Relaxed structures: In2CTe

One point defect at a time was put into strained In2CTe: In vacancy (3-fold site); In-on-Te antisite. The perfect cell has 28 atoms. Its lattice was held, and the atoms relaxed.

In2CTe (R3m), under -1% of biaxial strain in the (0001) plane (on the ordered crystal's own axes), relaxed in PBE (GPAW):
{"group": "R3m", "cell": {"a": 3.973, "c": 22.112}, "sites": [["C", "3a", 0, 0, 0.5017], ["In", "3a", 0, 0, 0.4024], ["In", "3a", 0, 0, 0.8509], ["Te", "3a", 0, 0, 0.9949]]}

A neutral In vacancy (3-fold site) in In2CTe (R3m), under -1% of biaxial strain in the (0001) plane (on the ordered crystal's own axes), 28-atom cell, spin-polarized, relaxed in PBE (GPAW):
{"group": "R3", "cell": {"a": 10.51, "c": 22.112}, "sites": [["C", "3a", 0, 0, 0.928], ["C", "9b", 0.0426, 0.6061, 0.2636], ["C", "9b", 0.141, 0.4323, 0.9268], ["In", "3a", 0, 0, 0.0275], ["In", "9b", 0.0416, 0.8127, 0.2418], ["In", "9b", 0.0494, 0.8091, 0.6919], ["In", "9b", 0.1392, 0.438, 0.577], ["In", "9b", 0.148, 0.4357, 0.0264], ["Te", "3a", 0, 0, 0.4368], ["Te", "9b", 0.0508, 0.811, 0.1009], ["Te", "9b", 0.1438, 0.4293, 0.4315]]}

A neutral In-on-Te antisite in In2CTe (R3m), under -1% of biaxial strain in the (0001) plane (on the ordered crystal's own axes), 28-atom cell, relaxed in PBE (GPAW):
{"group": "R3", "cell": {"a": 10.51, "c": 22.112}, "sites": [["C", "3a", 0, 0, 0.4993], ["C", "9b", 0.0501, 0.8093, 0.168], ["C", "9b", 0.1422, 0.429, 0.4932], ["In", "3a", 0, 0, 0.0246], ["In", "3a", 0, 0, 0.153], ["In", "3a", 0, 0, 0.5985], ["In", "9b", 0.0468, 0.8057, 0.8123], ["In", "9b", 0.056, 0.8108, 0.2667], ["In", "9b", 0.1423, 0.4283, 0.1499], ["In", "9b", 0.1614, 0.4562, 0.5915], ["Te", "9b", 0.0668, 0.8155, 0.6715], ["Te", "9b", 0.1411, 0.4157, 0.0052]]}
